Relaxed structures: ZrNbRuC

In ZrNbRuC, one Nb atom in 8 was replaced by Ti, Ta or W. All runs used one cell of 32 atoms, in which the atoms and the lattice relaxed.

ZrNbRuC (P-6m2), relaxed in PBEsol:
{"group": "P-6m2", "cell": {"a": 3.112, "c": 13.6}, "sites": [["C", "2g", 0, 0, 0.2421], ["Nb", "2h", "1/3", "2/3", 0.1519], ["Ru", "1d", "1/3", "2/3", 0.5], ["Ru", "1e", "2/3", "1/3", 0], ["Zr", "2i", "2/3", "1/3", 0.345]]}

ZrNbRuC (P-6m2), relaxed in HSE06:
{"group": "P-6m2", "cell": {"a": 3.128, "c": 13.566}, "sites": [["C", "2g", 0, 0, 0.2417], ["Nb", "2h", "1/3", "2/3", 0.1513], ["Ru", "1d", "1/3", "2/3", 0.5], ["Ru", "1e", "2/3", "1/3", 0], ["Zr", "2i", "2/3", "1/3", 0.3457]]}

Ti substituting for Nb in ZrNbRuC (P-6m2), 1 in 8, relaxed in r2SCAN:
{"group": "P3m1", "cell": {"a": 6.286, "c": 13.599}, "sites": [["C", "1b", "1/3", "2/3", 0.2403], ["C", "1b", "1/3", "2/3", 0.7598], ["C", "3d", 0.3332, 0.1666, 0.7598], ["C", "3d", 0.3341, 0.167, 0.2413], ["Nb", "1a", 0, 0, 0.1519], ["Nb", "3d", 0.5, 0, 0.15], ["Nb", "3d", 0.5005, 0.0009, 0.8495], ["Ru", "1a", 0, 0, 0.5], ["Ru", "1c", "2/3", "1/3", 0.9998], ["Ru", "3d", 0.0018, 0.5009, 0.5003], ["Ru", "3d", 0.1595, 0.3191, 0.9988], ["Ti", "1a", 0, 0, 0.8465], ["Zr", "1c", "2/3", "1/3", 0.3456], ["Zr", "1c", "2/3", "1/3", 0.6541], ["Zr", "3d", 0.1664, 0.3329, 0.6557], ["Zr", "3d", 0.1667, 0.3334, 0.3452]]}

Ti substituting for Nb in ZrNbRuC (P-6m2), 1 in 8, relaxed in PBEsol:
{"group": "P3m1", "cell": {"a": 6.22, "c": 13.557}, "sites": [["C", "1b", "1/3", "2/3", 0.2408], ["C", "1b", "1/3", "2/3", 0.7593], ["C", "3d", 0.3328, 0.1664, 0.7594], ["C", "3d", 0.3341, 0.167, 0.2418], ["Nb", "1a", 0, 0, 0.1525], ["Nb", "3d", 0.5, 0, 0.1504], ["Nb", "3d", 0.5004, 0.0008, 0.8491], ["Ru", "1a", 0, 0, 0.5], ["Ru", "1c", "2/3", "1/3", 0.9998], ["Ru", "3d", 0.0004, 0.5002, 0.5003], ["Ru", "3d", 0.1596, 0.3191, 0.9987], ["Ti", "1a", 0, 0, 0.8461], ["Zr", "1c", "2/3", "1/3", 0.3449], ["Zr", "1c", "2/3", "1/3", 0.6549], ["Zr", "3d", 0.1664, 0.3329, 0.6562], ["Zr", "3d", 0.1667, 0.3334, 0.3447]]}

Ti substituting for Nb in ZrNbRuC (P-6m2), 1 in 8, relaxed in HSE06:
{"group": "P3m1", "cell": {"a": 6.255, "c": 13.513}, "sites": [["C", "1b", "1/3", "2/3", 0.2402], ["C", "1b", "1/3", "2/3", 0.7597], ["C", "3d", 0.3332, 0.1666, 0.7598], ["C", "3d", 0.3341, 0.1671, 0.2413], ["Nb", "1a", 0, 0, 0.1518], ["Nb", "3d", 0.5, 0, 0.1497], ["Nb", "3d", 0.5003, 0.0007, 0.8498], ["Ru", "1a", 0, 0, 0.5], ["Ru", "1c", "2/3", "1/3", 0.9999], ["Ru", "3d", 0.0022, 0.5011, 0.5004], ["Ru", "3d", 0.1593, 0.3185, 0.9988], ["Ti", "1a", 0, 0, 0.8467], ["Zr", "1c", "2/3", "1/3", 0.3459], ["Zr", "1c", "2/3", "1/3", 0.6538], ["Zr", "3d", 0.1665, 0.333, 0.6555], ["Zr", "3d", 0.1667, 0.3334, 0.3453]]}

Ta substituting for Nb in ZrNbRuC (P-6m2), 1 in 8, relaxed in r2SCAN:
{"group": "P3m1", "cell": {"a": 6.287, "c": 13.653}, "sites": [["C", "1b", "1/3", "2/3", 0.2412], ["C", "1b", "1/3", "2/3", 0.7586], ["C", "3d", 0.3325, 0.1663, 0.7584], ["C", "3d", 0.3339, 0.1669, 0.2419], ["Nb", "1a", 0, 0, 0.1525], ["Nb", "3d", 0.0005, 0.5003, 0.8489], ["Nb", "3d", 0.5001, 0.0003, 0.1513], ["Ru", "1a", 0, 0, 0.4999], ["Ru", "1c", "2/3", "1/3", 0.0004], ["Ru", "3d", 0.162, 0.324, 0.9994], ["Ru", "3d", 0.5002, 0.0003, 0.5001], ["Ta", "1a", 0, 0, 0.8474], ["Zr", "1c", "2/3", "1/3", 0.3454], ["Zr", "1c", "2/3", "1/3", 0.6549], ["Zr", "3d", 0.1667, 0.3334, 0.3455], ["Zr", "3d", 0.1668, 0.3336, 0.6543]]}

Ta substituting for Nb in ZrNbRuC (P-6m2), 1 in 8, relaxed in PBEsol:
{"group": "P3m1", "cell": {"a": 6.223, "c": 13.606}, "sites": [["C", "1b", "1/3", "2/3", 0.2418], ["C", "1b", "1/3", "2/3", 0.758], ["C", "3d", 0.3328, 0.1664, 0.7579], ["C", "3d", 0.3338, 0.1669, 0.2423], ["Nb", "1a", 0, 0, 0.1528], ["Nb", "3d", 0.0004, 0.5002, 0.8483], ["Nb", "3d", 0.5001, 0.0002, 0.1518], ["Ru", "1a", 0, 0, 0.4999], ["Ru", "1c", "2/3", "1/3", 0.0003], ["Ru", "3d", 0.0004, 0.5002, 0.5001], ["Ru", "3d", 0.163, 0.3259, 0.9996], ["Ta", "1a", 0, 0, 0.8474], ["Zr", "1c", "2/3", "1/3", 0.345], ["Zr", "1c", "2/3", "1/3", 0.6552], ["Zr", "3d", 0.1667, 0.3334, 0.3451], ["Zr", "3d", 0.1668, 0.3335, 0.6548]]}

Ta substituting for Nb in ZrNbRuC (P-6m2), 1 in 8, relaxed in HSE06:
{"group": "P3m1", "cell": {"a": 6.257, "c": 13.567}, "sites": [["C", "1b", "1/3", "2/3", 0.241], ["C", "1b", "1/3", "2/3", 0.7588], ["C", "3d", 0.3333, 0.1667, 0.7582], ["C", "3d", 0.334, 0.167, 0.2419], ["Nb", "1a", 0, 0, 0.1524], ["Nb", "3d", 0.0004, 0.5002, 0.8492], ["Nb", "3d", 0.5002, 0.0003, 0.1509], ["Ru", "1a", 0, 0, 0.4999], ["Ru", "1c", "2/3", "1/3", 0.0004], ["Ru", "3d", 0.0004, 0.5002, 0.5001], ["Ru", "3d", 0.1613, 0.3227, 0.9996], ["Ta", "1a", 0, 0, 0.8479], ["Zr", "1c", "2/3", "1/3", 0.3457], ["Zr", "1c", "2/3", "1/3", 0.6544], ["Zr", "3d", 0.1667, 0.3335, 0.3456], ["Zr", "3d", 0.1668, 0.3336, 0.6543]]}

W substituting for Nb in ZrNbRuC (P-6m2), 1 in 8, relaxed in r2SCAN:
{"group": "P3m1", "cell": {"a": 6.272, "c": 13.661}, "sites": [["C", "1b", "1/3", "2/3", 0.2409], ["C", "1b", "1/3", "2/3", 0.7591], ["C", "3d", 0.3302, 0.1651, 0.7589], ["C", "3d", 0.3346, 0.1673, 0.2421], ["Nb", "1a", 0, 0, 0.154], ["Nb", "3d", 0.0001, 0.5, 0.151], ["Nb", "3d", 0.0007, 0.5003, 0.85], ["Ru", "1a", 0, 0, 0.5003], ["Ru", "1c", "2/3", "1/3", 0.9998], ["Ru", "3d", 0.1562, 0.3125, 0.9986], ["Ru", "3d", 0.5012, 0.0024, 0.5003], ["W", "1a", 0, 0, 0.8405], ["Zr", "1c", "2/3", "1/3", 0.3452], ["Zr", "1c", "2/3", "1/3", 0.6576], ["Zr", "3d", 0.1668, 0.3337, 0.3458], ["Zr", "3d", 0.1669, 0.3338, 0.6542]]}

W substituting for Nb in ZrNbRuC (P-6m2), 1 in 8, relaxed in PBEsol:
{"group": "P3m1", "cell": {"a": 6.21, "c": 13.613}, "sites": [["C", "1b", "1/3", "2/3", 0.2415], ["C", "1b", "1/3", "2/3", 0.7584], ["C", "3d", 0.3307, 0.1654, 0.7584], ["C", "3d", 0.3346, 0.1673, 0.2425], ["Nb", "1a", 0, 0, 0.1542], ["Nb", "3d", 0.0006, 0.5003, 0.8493], ["Nb", "3d", 0.5, 0, 0.1514], ["Ru", "1a", 0, 0, 0.5003], ["Ru", "1c", "2/3", "1/3", 0.9999], ["Ru", "3d", 0.1567, 0.3135, 0.9987], ["Ru", "3d", 0.5011, 0.0022, 0.5003], ["W", "1a", 0, 0, 0.8408], ["Zr", "1c", "2/3", "1/3", 0.345], ["Zr", "1c", "2/3", "1/3", 0.6577], ["Zr", "3d", 0.1668, 0.3337, 0.3453], ["Zr", "3d", 0.1669, 0.3337, 0.6547]]}

W substituting for Nb in ZrNbRuC (P-6m2), 1 in 8, relaxed in HSE06:
{"group": "P3m1", "cell": {"a": 6.239, "c": 13.579}, "sites": [["C", "1b", "1/3", "2/3", 0.2408], ["C", "1b", "1/3", "2/3", 0.7592], ["C", "3d", 0.3309, 0.1654, 0.7588], ["C", "3d", 0.3347, 0.1674, 0.2421], ["Nb", "1a", 0, 0, 0.1539], ["Nb", "3d", 0.0003, 0.5001, 0.1507], ["Nb", "3d", 0.0005, 0.5003, 0.8502], ["Ru", "1a", 0, 0, 0.5003], ["Ru", "1c", "2/3", "1/3", 0.9996], ["Ru", "3d", 0.156, 0.312, 0.9989], ["Ru", "3d", 0.501, 0.002, 0.5002], ["W", "1a", 0, 0, 0.8404], ["Zr", "1c", "2/3", "1/3", 0.3453], ["Zr", "1c", "2/3", "1/3", 0.6576], ["Zr", "3d", 0.1669, 0.3337, 0.3459], ["Zr", "3d", 0.1669, 0.3338, 0.6542]]}
